Computed properties of YAgGa (P63/mmc)

YAgGa was modelled from YAgGe (P63mc) by replacing Ge by Ga.

PBEsol: plane-wave DFT (our DFT code), gave the structure
PET-OMAD-S: machine-learned potential, relaxed for itself

Computing times, on virtual CPUs of a shared AMD EPYC server
Method | k-points | One run
PBEsol (our DFT code) | 10×10×5 | 35 s on 1 CPU
r2SCAN (our DFT code) | 10×10×5 | 48 s on 1 CPU
MS-PBEl (VASP) | 10×10×5 | not given
HSE06 (our DFT code) | 8×8×4 | 98 s on 4 CPUs
HSEsol (our DFT code) | 8×8×4 | 90 s on 4 CPUs
PET-OMAD-S | n/a | under 1 s on 1 CPU
One run is the wall time to compute the 6-atom cell from scratch, at fixed geometry with those k-points, plus any analysis of its bands, orbitals and charges, which differs between methods.

A machine-learned potential finds that this structure, once disturbed, distorts and gains at least 13 meV per atom. The plasma energy is the unscreened one, from the bands' slopes on the Fermi surface, which was sampled on a fine grid of its own, and not on the k-mesh. It is not the plasmon's energy, which is shifted by transitions between bands. Among metals that have been measured, Drude fits to optical data mostly come within 10% of such values for simple and noble metals. They are up to about 40% lower for transition metals and their compounds, and lower still for strongly correlated ones. The mean over directions is a root mean square, and can be far from the value in any one direction: here the values in the basal plane and along c differ by a factor of up to 1.5. The product ρλ of resistivity and mean free path follows from the Fermi surface alone, which was sampled on a fine grid of its own, and not on the k-mesh. It assumes one mean free path λ for all electrons, and gives neither ρ nor λ by itself. The smaller it is, the less resistivity a thin film's or wire's surfaces add. As a guide to real films it is rough: among metals that have been measured, fits to resistivity against thickness match it for some, and are larger for most, at times tenfold. The mean over directions is a harmonic one, and can be far from the value in any one direction: here the values in the basal plane and along c differ by a factor of up to 2.4.

{"space_group": "P63/mmc (No. 194)", "abc_angstrom": [4.522, 4.522, 6.916], "angles": [90, 90, 120], "sites": [["Ga", "2d", 0.6667, 0.3333, 0.25], ["Y", "2a", 0, 0, 0], ["Ag", "2c", 0.3333, 0.6667, 0.25]]}

At 0 K, PBEsol finds no imaginary vibration at the zone centre, though PET-OMAD-S finds it unstable, with imaginary vibration at the zone centre (down to 43i cm⁻¹).

Formation energy (eV/atom): PBEsol gives −0.541, PET-OMAD-S gives −0.524
Volume per atom (Å³): PBEsol gives 20.42, PET-OMAD-S gives 20.43
Drude plasma energy (mean over directions), in eV: PBEsol gives 5.18
Resistivity times mean free path, ρλ (mean over directions), in 10⁻¹⁶ Ω m²: PBEsol gives 11.7

It has no band gap in PBEsol. It has none in HSE06 or HSEsol either.